Relaxed structures: Cu

Films of Cu with (001) faces were cut to different thicknesses. Each has the bulk's composition, and bare surfaces. The in-plane lattice was held at the bulk's, and all atoms relaxed.

The (001) surface of Cu (Fm-3m), 3.6 Å film, relaxed in PBEsol (GPAW):
2
Lattice="2.5307 0 0 0 2.5307 0 0 0 14.7855" pbc="T T F"
Cu 1.265 1.265 6.543
Cu 0 0 8.242

The (001) surface of Cu (Fm-3m), 3.6 Å film, relaxed in PBE+D3(BJ) (VASP):
2
Lattice="2.5231 0 0 0 2.5231 0 0 0 14.7855" pbc="T T F"
Cu 1.262 1.262 6.514
Cu 0 0 8.271

The (001) surface of Cu (Fm-3m), 3.6 Å film, relaxed in LDA (CP2K):
2
Lattice="2.5049 0 0 0 2.5049 0 0 0 14.7855" pbc="T T F"
Cu 1.252 1.252 6.552
Cu 0 0 8.233

The (001) surface of Cu (Fm-3m), 7.1 Å film, relaxed in PBE+D3(BJ) (VASP):
4
Lattice="2.5231 0 0 0 2.5231 0 0 0 18.3566" pbc="T T F"
Cu 1.262 1.262 6.489
Cu 0 0 8.269
Cu 1.262 1.262 10.088
Cu 0 0 11.868

The (001) surface of Cu (Fm-3m), 7.1 Å film, relaxed in LDA (CP2K):
4
Lattice="2.5049 0 0 0 2.5049 0 0 0 18.3566" pbc="T T F"
Cu 1.252 1.252 6.561
Cu 0 0 8.284
Cu 1.252 1.252 10.072
Cu 0 0 11.796

The (001) surface of Cu (Fm-3m), 10.7 Å film, relaxed in PBE+D3(BJ) (VASP):
6
Lattice="2.5231 0 0 0 2.5231 0 0 0 21.9277" pbc="T T F"
Cu 1.262 1.262 6.48
Cu 0 0 8.258
Cu 1.262 1.262 10.064
Cu 0 0 11.864
Cu 1.262 1.262 13.67
Cu 0 0 15.448

The (001) surface of Cu (Fm-3m), 10.7 Å film, relaxed in LDA (CP2K):
6
Lattice="2.5049 0 0 0 2.5049 0 0 0 21.9277" pbc="T T F"
Cu 1.252 1.252 6.572
Cu 0 0 8.295
Cu 1.252 1.252 10.075
Cu 0 0 11.853
Cu 1.252 1.252 13.633
Cu 0 0 15.356

The (001) surface of Cu (Fm-3m), 14.3 Å film, relaxed in PBEsol (GPAW):
8
Lattice="2.5307 0 0 0 2.5307 0 0 0 25.4988" pbc="T T F"
Cu 1.265 1.265 6.528
Cu 0 0 8.265
Cu 1.265 1.265 10.06
Cu 0 0 11.855
Cu 1.265 1.265 13.644
Cu 0 0 15.439
Cu 1.265 1.265 17.234
Cu 0 0 18.971

The (001) surface of Cu (Fm-3m), 14.3 Å film, relaxed in PBE+D3(BJ) (VASP):
8
Lattice="2.5231 0 0 0 2.5231 0 0 0 25.4988" pbc="T T F"
Cu 1.262 1.262 6.492
Cu 0 0 8.263
Cu 1.262 1.262 10.062
Cu 0 0 11.855
Cu 1.262 1.262 13.643
Cu 0 0 15.437
Cu 1.262 1.262 17.236
Cu 0 0 19.007

The (001) surface of Cu (Fm-3m), 14.3 Å film, relaxed in LDA (CP2K):
8
Lattice="2.5049 0 0 0 2.5049 0 0 0 25.4988" pbc="T T F"
Cu 1.252 1.252 6.593
Cu 0 0 8.313
Cu 1.252 1.252 10.09
Cu 0 0 11.864
Cu 1.252 1.252 13.635
Cu 0 0 15.409
Cu 1.252 1.252 17.186
Cu 0 0 18.905
